Relaxed structures: Mg2Cd5STe6

Biaxial strain was applied to Mg2Cd5STe6 in the (0001) plane. Positive strain is tensile. Indices refer to the conventional cell of the ordered crystal (R3m). The atoms and the rest of the lattice relaxed, so that the only stress is the imposed one.

Mg2Cd5STe6 (R3m), relaxed in HSE06:
{"group": "R3m", "cell": {"a": 4.555, "c": 77.858}, "sites": [["Cd", "3a", 0, 0, 0.0729], ["Cd", "3a", 0, 0, 0.2102], ["Cd", "3a", 0, 0, 0.3569], ["Cd", "3a", 0, 0, 0.789], ["Cd", "3a", 0, 0, 0.9262], ["Mg", "3a", 0, 0, 0.5041], ["Mg", "3a", 0, 0, 0.6412], ["S", "3a", 0, 0, 0.5354], ["Te", "3a", 0, 0, 0.1092], ["Te", "3a", 0, 0, 0.2466], ["Te", "3a", 0, 0, 0.3932], ["Te", "3a", 0, 0, 0.6771], ["Te", "3a", 0, 0, 0.8253], ["Te", "3a", 0, 0, 0.9626]]}

Mg2Cd5STe6 (R3m), relaxed in B3LYP+SOC:
{"group": "R3m", "cell": {"a": 4.623, "c": 78.965}, "sites": [["Cd", "3a", 0, 0, 0.0729], ["Cd", "3a", 0, 0, 0.2104], ["Cd", "3a", 0, 0, 0.3567], ["Cd", "3a", 0, 0, 0.7891], ["Cd", "3a", 0, 0, 0.9264], ["Mg", "3a", 0, 0, 0.504], ["Mg", "3a", 0, 0, 0.6412], ["S", "3a", 0, 0, 0.5351], ["Te", "3a", 0, 0, 0.1093], ["Te", "3a", 0, 0, 0.2467], ["Te", "3a", 0, 0, 0.3931], ["Te", "3a", 0, 0, 0.6769], ["Te", "3a", 0, 0, 0.8255], ["Te", "3a", 0, 0, 0.9628]]}

Mg2Cd5STe6 (R3m), -1.2% biaxial strain in the (0001) plane, relaxed in HSE06:
{"group": "R3m", "cell": {"a": 4.5, "c": 78.597}, "sites": [["Cd", "3a", 0, 0, 0.0731], ["Cd", "3a", 0, 0, 0.2104], ["Cd", "3a", 0, 0, 0.3571], ["Cd", "3a", 0, 0, 0.7892], ["Cd", "3a", 0, 0, 0.9264], ["Mg", "3a", 0, 0, 0.5043], ["Mg", "3a", 0, 0, 0.6414], ["S", "3a", 0, 0, 0.5353], ["Te", "3a", 0, 0, 0.1091], ["Te", "3a", 0, 0, 0.2464], ["Te", "3a", 0, 0, 0.393], ["Te", "3a", 0, 0, 0.6769], ["Te", "3a", 0, 0, 0.8251], ["Te", "3a", 0, 0, 0.9624]]}

Mg2Cd5STe6 (R3m), -1.2% biaxial strain in the (0001) plane, relaxed in PBEsol:
{"group": "R3m", "cell": {"a": 4.461, "c": 77.879}, "sites": [["Cd", "3a", 0, 0, 0.0737], ["Cd", "3a", 0, 0, 0.2109], ["Cd", "3a", 0, 0, 0.6427], ["Cd", "3a", 0, 0, 0.7897], ["Cd", "3a", 0, 0, 0.9268], ["Mg", "3a", 0, 0, 0.3586], ["Mg", "3a", 0, 0, 0.4957], ["S", "3a", 0, 0, 0.4644], ["Te", "3a", 0, 0, 0.0379], ["Te", "3a", 0, 0, 0.1751], ["Te", "3a", 0, 0, 0.3229], ["Te", "3a", 0, 0, 0.6069], ["Te", "3a", 0, 0, 0.7537], ["Te", "3a", 0, 0, 0.891]]}

Mg2Cd5STe6 (R3m), -1.2% biaxial strain in the (0001) plane, relaxed in r2SCAN:
{"group": "R3m", "cell": {"a": 4.499, "c": 78.526}, "sites": [["Cd", "3a", 0, 0, 0.0732], ["Cd", "3a", 0, 0, 0.2103], ["Cd", "3a", 0, 0, 0.3571], ["Cd", "3a", 0, 0, 0.7892], ["Cd", "3a", 0, 0, 0.9264], ["Mg", "3a", 0, 0, 0.5043], ["Mg", "3a", 0, 0, 0.6413], ["S", "3a", 0, 0, 0.5353], ["Te", "3a", 0, 0, 0.1091], ["Te", "3a", 0, 0, 0.2463], ["Te", "3a", 0, 0, 0.393], ["Te", "3a", 0, 0, 0.6769], ["Te", "3a", 0, 0, 0.8252], ["Te", "3a", 0, 0, 0.9624]]}

Mg2Cd5STe6 (R3m), -1.2% biaxial strain in the (0001) plane, relaxed in B3LYP+SOC:
{"group": "R3m", "cell": {"a": 4.567, "c": 79.625}, "sites": [["Cd", "3a", 0, 0, 0.0734], ["Cd", "3a", 0, 0, 0.2107], ["Cd", "3a", 0, 0, 0.6431], ["Cd", "3a", 0, 0, 0.7895], ["Cd", "3a", 0, 0, 0.9269], ["Mg", "3a", 0, 0, 0.3587], ["Mg", "3a", 0, 0, 0.4959], ["S", "3a", 0, 0, 0.465], ["Te", "3a", 0, 0, 0.0374], ["Te", "3a", 0, 0, 0.1747], ["Te", "3a", 0, 0, 0.3233], ["Te", "3a", 0, 0, 0.607], ["Te", "3a", 0, 0, 0.7535], ["Te", "3a", 0, 0, 0.8909]]}

Mg2Cd5STe6 (R3m), +1.2% biaxial strain in the (0001) plane, relaxed in HSE06:
{"group": "R3m", "cell": {"a": 4.61, "c": 77.136}, "sites": [["Cd", "3a", 0, 0, 0.0727], ["Cd", "3a", 0, 0, 0.2101], ["Cd", "3a", 0, 0, 0.3567], ["Cd", "3a", 0, 0, 0.7888], ["Cd", "3a", 0, 0, 0.926], ["Mg", "3a", 0, 0, 0.504], ["Mg", "3a", 0, 0, 0.641], ["S", "3a", 0, 0, 0.5355], ["Te", "3a", 0, 0, 0.1094], ["Te", "3a", 0, 0, 0.2468], ["Te", "3a", 0, 0, 0.3934], ["Te", "3a", 0, 0, 0.6773], ["Te", "3a", 0, 0, 0.8255], ["Te", "3a", 0, 0, 0.9628]]}

Mg2Cd5STe6 (R3m), +1.2% biaxial strain in the (0001) plane, relaxed in PBEsol:
{"group": "R3m", "cell": {"a": 4.569, "c": 76.311}, "sites": [["Cd", "3a", 0, 0, 0.0727], ["Cd", "3a", 0, 0, 0.2099], ["Cd", "3a", 0, 0, 0.3568], ["Cd", "3a", 0, 0, 0.7886], ["Cd", "3a", 0, 0, 0.9258], ["Mg", "3a", 0, 0, 0.504], ["Mg", "3a", 0, 0, 0.641], ["S", "3a", 0, 0, 0.5359], ["Te", "3a", 0, 0, 0.1094], ["Te", "3a", 0, 0, 0.2467], ["Te", "3a", 0, 0, 0.3935], ["Te", "3a", 0, 0, 0.6775], ["Te", "3a", 0, 0, 0.8254], ["Te", "3a", 0, 0, 0.9626]]}

Mg2Cd5STe6 (R3m), +1.2% biaxial strain in the (0001) plane, relaxed in r2SCAN:
{"group": "R3m", "cell": {"a": 4.608, "c": 77.017}, "sites": [["Cd", "3a", 0, 0, 0.0741], ["Cd", "3a", 0, 0, 0.2112], ["Cd", "3a", 0, 0, 0.6433], ["Cd", "3a", 0, 0, 0.7901], ["Cd", "3a", 0, 0, 0.9273], ["Mg", "3a", 0, 0, 0.359], ["Mg", "3a", 0, 0, 0.496], ["S", "3a", 0, 0, 0.4644], ["Te", "3a", 0, 0, 0.0372], ["Te", "3a", 0, 0, 0.1744], ["Te", "3a", 0, 0, 0.3227], ["Te", "3a", 0, 0, 0.6066], ["Te", "3a", 0, 0, 0.7533], ["Te", "3a", 0, 0, 0.8905]]}

Mg2Cd5STe6 (R3m), +1.2% biaxial strain in the (0001) plane, relaxed in B3LYP+SOC:
{"group": "R3m", "cell": {"a": 4.678, "c": 78.324}, "sites": [["Cd", "3a", 0, 0, 0.0738], ["Cd", "3a", 0, 0, 0.2111], ["Cd", "3a", 0, 0, 0.6434], ["Cd", "3a", 0, 0, 0.7898], ["Cd", "3a", 0, 0, 0.9273], ["Mg", "3a", 0, 0, 0.359], ["Mg", "3a", 0, 0, 0.4961], ["S", "3a", 0, 0, 0.4648], ["Te", "3a", 0, 0, 0.037], ["Te", "3a", 0, 0, 0.1743], ["Te", "3a", 0, 0, 0.3229], ["Te", "3a", 0, 0, 0.6067], ["Te", "3a", 0, 0, 0.7531], ["Te", "3a", 0, 0, 0.8906]]}

Mg2Cd5STe6 (R3m), +2.4% biaxial strain in the (0001) plane, relaxed in HSE06:
{"group": "R3m", "cell": {"a": 4.664, "c": 76.438}, "sites": [["Cd", "3a", 0, 0, 0.0724], ["Cd", "3a", 0, 0, 0.2099], ["Cd", "3a", 0, 0, 0.3565], ["Cd", "3a", 0, 0, 0.7886], ["Cd", "3a", 0, 0, 0.9258], ["Mg", "3a", 0, 0, 0.5038], ["Mg", "3a", 0, 0, 0.6409], ["S", "3a", 0, 0, 0.5357], ["Te", "3a", 0, 0, 0.1096], ["Te", "3a", 0, 0, 0.247], ["Te", "3a", 0, 0, 0.3936], ["Te", "3a", 0, 0, 0.6775], ["Te", "3a", 0, 0, 0.8257], ["Te", "3a", 0, 0, 0.963]]}

Mg2Cd5STe6 (R3m), +2.4% biaxial strain in the (0001) plane, relaxed in PBEsol:
{"group": "R3m", "cell": {"a": 4.623, "c": 75.555}, "sites": [["Cd", "3a", 0, 0, 0.0724], ["Cd", "3a", 0, 0, 0.2098], ["Cd", "3a", 0, 0, 0.3566], ["Cd", "3a", 0, 0, 0.7884], ["Cd", "3a", 0, 0, 0.9256], ["Mg", "3a", 0, 0, 0.5039], ["Mg", "3a", 0, 0, 0.6408], ["S", "3a", 0, 0, 0.536], ["Te", "3a", 0, 0, 0.1096], ["Te", "3a", 0, 0, 0.2469], ["Te", "3a", 0, 0, 0.3937], ["Te", "3a", 0, 0, 0.6777], ["Te", "3a", 0, 0, 0.8256], ["Te", "3a", 0, 0, 0.9628]]}

Mg2Cd5STe6 (R3m), +2.4% biaxial strain in the (0001) plane, relaxed in r2SCAN:
{"group": "R3m", "cell": {"a": 4.663, "c": 76.292}, "sites": [["Cd", "3a", 0, 0, 0.0725], ["Cd", "3a", 0, 0, 0.2098], ["Cd", "3a", 0, 0, 0.3565], ["Cd", "3a", 0, 0, 0.7886], ["Cd", "3a", 0, 0, 0.9257], ["Mg", "3a", 0, 0, 0.5039], ["Mg", "3a", 0, 0, 0.6408], ["S", "3a", 0, 0, 0.5357], ["Te", "3a", 0, 0, 0.1097], ["Te", "3a", 0, 0, 0.2469], ["Te", "3a", 0, 0, 0.3936], ["Te", "3a", 0, 0, 0.6775], ["Te", "3a", 0, 0, 0.8258], ["Te", "3a", 0, 0, 0.963]]}

Mg2Cd5STe6 (R3m), +2.4% biaxial strain in the (0001) plane, relaxed in B3LYP+SOC:
{"group": "R3m", "cell": {"a": 4.734, "c": 77.711}, "sites": [["Cd", "3a", 0, 0, 0.0725], ["Cd", "3a", 0, 0, 0.2102], ["Cd", "3a", 0, 0, 0.3564], ["Cd", "3a", 0, 0, 0.7887], ["Cd", "3a", 0, 0, 0.926], ["Mg", "3a", 0, 0, 0.5038], ["Mg", "3a", 0, 0, 0.6409], ["S", "3a", 0, 0, 0.5353], ["Te", "3a", 0, 0, 0.1096], ["Te", "3a", 0, 0, 0.2471], ["Te", "3a", 0, 0, 0.3934], ["Te", "3a", 0, 0, 0.6772], ["Te", "3a", 0, 0, 0.8258], ["Te", "3a", 0, 0, 0.9632]]}

Mg2Cd5STe6 (R3m), +2.4% biaxial strain in the (0001) plane, other dimensions held, relaxed in HSE06:
{"group": "R3m", "cell": {"a": 4.664, "c": 77.858}, "sites": [["Cd", "3a", 0, 0, 0.0726], ["Cd", "3a", 0, 0, 0.2102], ["Cd", "3a", 0, 0, 0.3567], ["Cd", "3a", 0, 0, 0.7887], ["Cd", "3a", 0, 0, 0.926], ["Mg", "3a", 0, 0, 0.5039], ["Mg", "3a", 0, 0, 0.6411], ["S", "3a", 0, 0, 0.5354], ["Te", "3a", 0, 0, 0.1094], ["Te", "3a", 0, 0, 0.2469], ["Te", "3a", 0, 0, 0.3934], ["Te", "3a", 0, 0, 0.6774], ["Te", "3a", 0, 0, 0.8254], ["Te", "3a", 0, 0, 0.9628]]}

Mg2Cd5STe6 (R3m), +2.4% biaxial strain in the (0001) plane, other dimensions held, relaxed in PBEsol:
{"group": "R3m", "cell": {"a": 4.623, "c": 77.091}, "sites": [["Cd", "3a", 0, 0, 0.0726], ["Cd", "3a", 0, 0, 0.2101], ["Cd", "3a", 0, 0, 0.3569], ["Cd", "3a", 0, 0, 0.7885], ["Cd", "3a", 0, 0, 0.9258], ["Mg", "3a", 0, 0, 0.5039], ["Mg", "3a", 0, 0, 0.6411], ["S", "3a", 0, 0, 0.5357], ["Te", "3a", 0, 0, 0.1094], ["Te", "3a", 0, 0, 0.2468], ["Te", "3a", 0, 0, 0.3936], ["Te", "3a", 0, 0, 0.6777], ["Te", "3a", 0, 0, 0.8253], ["Te", "3a", 0, 0, 0.9626]]}

Mg2Cd5STe6 (R3m), +2.4% biaxial strain in the (0001) plane, other dimensions held, relaxed in r2SCAN:
{"group": "R3m", "cell": {"a": 4.663, "c": 77.771}, "sites": [["Cd", "3a", 0, 0, 0.0727], ["Cd", "3a", 0, 0, 0.2101], ["Cd", "3a", 0, 0, 0.3567], ["Cd", "3a", 0, 0, 0.7887], ["Cd", "3a", 0, 0, 0.9259], ["Mg", "3a", 0, 0, 0.5039], ["Mg", "3a", 0, 0, 0.641], ["S", "3a", 0, 0, 0.5355], ["Te", "3a", 0, 0, 0.1094], ["Te", "3a", 0, 0, 0.2468], ["Te", "3a", 0, 0, 0.3935], ["Te", "3a", 0, 0, 0.6774], ["Te", "3a", 0, 0, 0.8255], ["Te", "3a", 0, 0, 0.9628]]}

Mg2Cd5STe6 (R3m), +2.4% biaxial strain in the (0001) plane, other dimensions held, relaxed in B3LYP+SOC:
{"group": "R3m", "cell": {"a": 4.734, "c": 78.975}, "sites": [["Cd", "3a", 0, 0, 0.0726], ["Cd", "3a", 0, 0, 0.2103], ["Cd", "3a", 0, 0, 0.3566], ["Cd", "3a", 0, 0, 0.7888], ["Cd", "3a", 0, 0, 0.9262], ["Mg", "3a", 0, 0, 0.5039], ["Mg", "3a", 0, 0, 0.6411], ["S", "3a", 0, 0, 0.5351], ["Te", "3a", 0, 0, 0.1094], ["Te", "3a", 0, 0, 0.247], ["Te", "3a", 0, 0, 0.3933], ["Te", "3a", 0, 0, 0.6771], ["Te", "3a", 0, 0, 0.8256], ["Te", "3a", 0, 0, 0.963]]}
